Relaxed structures: AgIn

In AgIn, every In atom was replaced by Ga or Sb. Each began in the structure of AgIn, and the atoms and the lattice relaxed within its symmetry.

AgIn (P-6m2), relaxed in PBEsol (our DFT code):
{"group": "P-6m2", "cell": {"a": 3.184, "c": 4.535}, "sites": [["Ag", "1b", 0, 0, 0.5], ["In", "1e", "2/3", "1/3", 0]]}

AgIn (P-6m2), relaxed in PBE+D3(BJ) (VASP):
{"group": "P-6m2", "cell": {"a": 3.193, "c": 4.581}, "sites": [["Ag", "1b", 0, 0, 0.5], ["In", "1e", "2/3", "1/3", 0]]}

AgIn (P-6m2), relaxed in PBE+D3 (CP2K):
{"group": "P-6m2", "cell": {"a": 3.207, "c": 4.607}, "sites": [["Ag", "1b", 0, 0, 0.5], ["In", "1e", "2/3", "1/3", 0]]}

AgGa (P-6m2), relaxed in PBEsol (our DFT code):
{"group": "P-6m2", "cell": {"a": 2.964, "c": 4.35}, "sites": [["Ag", "1b", 0, 0, 0.5], ["Ga", "1e", "2/3", "1/3", 0]]}

AgGa (P-6m2), relaxed in PBE+D3(BJ) (VASP):
{"group": "P-6m2", "cell": {"a": 2.971, "c": 4.386}, "sites": [["Ag", "1b", 0, 0, 0.5], ["Ga", "1e", "2/3", "1/3", 0]]}

AgGa (P-6m2), relaxed in r2SCAN (our DFT code):
{"group": "P-6m2", "cell": {"a": 2.986, "c": 4.399}, "sites": [["Ag", "1b", 0, 0, 0.5], ["Ga", "1e", "2/3", "1/3", 0]]}

AgGa (P-6m2), relaxed in PBE+D3 (CP2K):
{"group": "P-6m2", "cell": {"a": 2.975, "c": 4.402}, "sites": [["Ag", "1b", 0, 0, 0.5], ["Ga", "1e", "2/3", "1/3", 0]]}

AgSb (P-6m2), unstable to distortion according to a learned potential, relaxed in PBEsol (our DFT code):
{"group": "P-6m2", "cell": {"a": 3.355, "c": 4.531}, "sites": [["Ag", "1b", 0, 0, 0.5], ["Sb", "1e", "2/3", "1/3", 0]]}

AgSb (P-6m2), unstable to distortion according to a learned potential, relaxed in r2SCAN (our DFT code):
{"group": "P-6m2", "cell": {"a": 3.42, "c": 4.563}, "sites": [["Ag", "1b", 0, 0, 0.5], ["Sb", "1e", "2/3", "1/3", 0]]}

AgSb (P-6m2), unstable to distortion according to a learned potential, relaxed in PBE+D3 (CP2K):
{"group": "P-6m2", "cell": {"a": 3.41, "c": 4.585}, "sites": [["Ag", "1b", 0, 0, 0.5], ["Sb", "1e", "2/3", "1/3", 0]]}
